Crystal record: AlSbP2I2 (P2/m)

AlSbP2I2 was modelled from AlNbP2Cl2 (P2/m; itself made from SnSe2 by substitution) by replacing Nb by Sb, then replacing Cl by I.

Quantum ESPRESSO relaxed the cell in PBEsol, with GBRV 1.5 ultrasoft PBEsol pseudopotentials, cutoffs of 45 Ry for the orbitals and 360 Ry for the density, and Gaussian smearing of 0.1 eV. A copy was also relaxed with the machine-learned potential PET-MAD-S 1.6 and PBE (VASP).

Computing times, on virtual CPUs of a shared server
Method | k-points | One run
PBEsol (Quantum ESPRESSO) | 7×9×5 | 84 s on 8 CPUs
PBE (VASP) | 7×9×5 | not given
PET-MAD-S 1.6 | n/a | under 1 s on 1 CPU
One run is the wall time to compute the 6-atom cell from scratch, at fixed geometry with those k-points, plus any analysis of its bands, orbitals and charges, which differs between methods.

The cell's proportions changed by 42% as it relaxed. A machine-learned potential finds that this structure, once disturbed, distorts and gains at least 105 meV per atom. The density of states is a broadened average over interpolated bands, and can be 20% or more from the value at the Fermi level itself. The formation energy's elemental references include the I2 molecule and orthorhombic P.

The crystal is monoclinic, P2/m (No. 10), with a = 4.450 Å, b = 3.943 Å, c = 8.910 Å, β = 94.7°. Its sites are Al 1f (0, 1/2, 1/2); P 2m (0.300, 0, 0.427); I 2n (0.708, 1/2, 0.196); Sb 1a (0, 0, 0).

At 0 K, PET-MAD-S 1.6 finds it unstable, with imaginary vibration at the zone centre (down to 34i cm⁻¹).

Property | PBEsol | PET-MAD-S 1.6 | PBE
Formation energy (eV/atom) | −0.094 | −0.065 | −0.034
Volume per atom (Å³) | 25.96 | 27.40 | 28.11
Bulk modulus (GPa) | n/a | 29 | n/a
Density of states at E_F (states/eV per atom) | 0.42 | n/a | 0.47

It has no band gap in PBEsol, and the states at the Fermi level are mainly Sb p and P p. LAK in the program VASP has no result, as its relaxation didn't settle in 14 steps.